Ba2Zn2BiSbF2 (P4mm)

This crystal was modelled from Ba2Zn2AsSbF2 (P4mm) by replacing As by Bi.

The geometry is from r2SCAN (our DFT code, 500 eV cutoff) under symmetry constraints. Values from PBEsol (our DFT code), the machine-learned potential PET-MAD-S 1.6 and LDA (GPAW) follow a separate relaxation.

Computing times, on virtual CPUs of a shared AMD EPYC server
Method | k-points | One run
r2SCAN (our DFT code) | 6×6×3 | 53 s on 1 CPU
PBEsol (our DFT code) | 6×6×3 | 31 s on 1 CPU
LDA (GPAW) | 6×6×3 | not given
r2SCAN+SOC (our DFT code) | 6×6×3 | 80 s on 2 CPUs
PET-MAD-S 1.6 | n/a | under 1 s on 1 CPU
One run is the wall time to compute the 8-atom cell from scratch, at fixed geometry with those k-points, plus any analysis of its bands, orbitals and charges, which differs between methods.

The crystal is tetragonal (P4mm). Its primitive cell in POSCAR format:
Ba2Zn2BiSbF2
1.0
4.4938 0 0
0 0 -4.4938
0 9.764 0
F Zn Bi Sb Ba
2 2 1 1 2
Direct
0.5 0 0.1684
0 0.5 0.1684
0.5 0 0.6623
0 0.5 0.6623
0.5 0.5 0.8359
0 0 0.4987
0 0 0.0234
0.5 0.5 0.3176

Ba has 4 F at 2.66 to 2.68 Å.

Method | Formation energy (eV/atom) | Volume per atom (Å³) | Highest TO phonon at Γ (cm⁻¹)
r2SCAN | −1.951 | 24.65 | 235
PBEsol | −1.763 | 23.71 | 230
PET-MAD-S 1.6 | −1.989 | 24.60 | 238
LDA | −1.835 | 22.89 | n/a

It has no band gap in r2SCAN. The hybrid HSE06 in our DFT code has no result, as its electronic state failed the program's own checks. The hybrid r2SCANh in the program VASP has no result, as it ends with partly filled bands, in which exact exchange at long range can trap a run.

At 0 K, r2SCAN finds no imaginary vibration at the zone centre, though PBEsol finds it unstable against strain.